Crystal record: Cs2Li2ZrSe4 (C222)

The starting structure is a calculated one, made by putting other elements into a structure from the Materials Project or the Crystallography Open Database and relaxing it with the learned potential PET-OMat.

Our DFT code relaxed the cell in r2SCAN, with our DFT code's soft PAW datasets, plane waves to 500 eV, Gaussian smearing of 0.02 eV. That geometry also served for the hybrid HSE06 (our DFT code). A copy was also relaxed with PBEsol (our DFT code).

Computing times, on virtual CPUs of a shared AMD EPYC server
Method | k-points | One run
r2SCAN (our DFT code) | 4×4×4 | 71 s on 1 CPU
PBEsol (our DFT code) | 4×4×4 | 33 s on 1 CPU
r2SCAN+D3(BJ)-ATM (our DFT code) | 4×4×4 | 2.2 min on 1 CPU
TASK (GPAW) | 4×4×4 | not given
CAM-B3LYP (VASP) | 3×3×2 | not given
HSE06 (our DFT code) | 3×3×2 | 65 s on 1 CPU
One run is the wall time to compute the 9-atom cell from scratch, at fixed geometry with those k-points, plus any analysis of its bands, orbitals and charges, which differs between methods.

Band gap (eV): r2SCAN gives 2.91, HSE06 gives 3.39, PBEsol gives 2.41
Formation energy (eV/atom): r2SCAN gives −1.553, PBEsol gives −1.321
Volume per atom (Å³): r2SCAN gives 32.36, PBEsol gives 30.82
Mean static permittivity: r2SCAN gives 8.2, PBEsol gives 9.0
Bulk modulus (GPa): PBEsol gives 17
Harmonic-mean electron mass (m_e): r2SCAN gives 1.077, PBEsol gives 1.004

In r2SCAN the gap is indirect; the valence edge is mainly Se p; the conduction edge is mainly Zr d. CAM-B3LYP typically makes a semiconductor's gap 2.5 eV too wide. The hybrid CAM-B3LYP in the program VASP disagrees on the band gap, giving 6.30 eV.

At 0 K, r2SCAN finds no imaginary vibration at the zone centre.

data_Cs2Li2ZrSe4
_symmetry_space_group_name_H-M 'C222'
_symmetry_Int_Tables_number 21
_cell_length_a 6.382
_cell_length_b 14.333
_cell_length_c 6.368
_cell_angle_alpha 90
_cell_angle_beta 90
_cell_angle_gamma 90
loop_
_atom_site_label
_atom_site_fract_x
_atom_site_fract_y
_atom_site_fract_z
Li1 0 0 0
Li2 0 0.5 0.5
Se1 0.2335 0.597 0.2327
Zr1 0 0.5 0
Cs1 0.25 0.25 0.2677